Relaxed structures: TiRu

Biaxial strain was applied to TiRu in the (110) plane. Positive strain is tensile. The atoms and the rest of the lattice relaxed, so that the only stress is the imposed one.

TiRu (Pm-3m), -1.6% biaxial strain in the (110) plane, relaxed in PBEsol:
{"group": "Cmmm", "cell": {"a": 4.239, "b": 4.367, "c": 2.997}, "sites": [["Ru", "2c", 0, 0.5, 0.5], ["Ti", "2a", 0, 0, 0]]}

TiRu (Pm-3m), -0.8% biaxial strain in the (110) plane, relaxed in PBEsol:
{"group": "Cmmm", "cell": {"a": 4.273, "b": 4.337, "c": 3.022}, "sites": [["Ru", "2c", 0, 0.5, 0.5], ["Ti", "2a", 0, 0, 0]]}

TiRu (Pm-3m), +0.8% biaxial strain in the (110) plane, relaxed in PBEsol:
{"group": "Cmmm", "cell": {"a": 4.277, "b": 4.342, "c": 3.07}, "sites": [["Ru", "2c", 0, 0.5, 0.5], ["Ti", "2a", 0, 0, 0]]}

TiRu (Pm-3m), +1.6% biaxial strain in the (110) plane, relaxed in PBEsol:
{"group": "Cmmm", "cell": {"a": 4.245, "b": 4.377, "c": 3.095}, "sites": [["Ru", "2c", 0, 0.5, 0.5], ["Ti", "2a", 0, 0, 0]]}

TiRu (Pm-3m), +1.6% biaxial strain in the (110) plane, other dimensions held, relaxed in PBEsol:
{"group": "Cmmm", "cell": {"a": 4.308, "b": 4.377, "c": 3.095}, "sites": [["Ru", "2c", 0, 0.5, 0.5], ["Ti", "2a", 0, 0, 0]]}
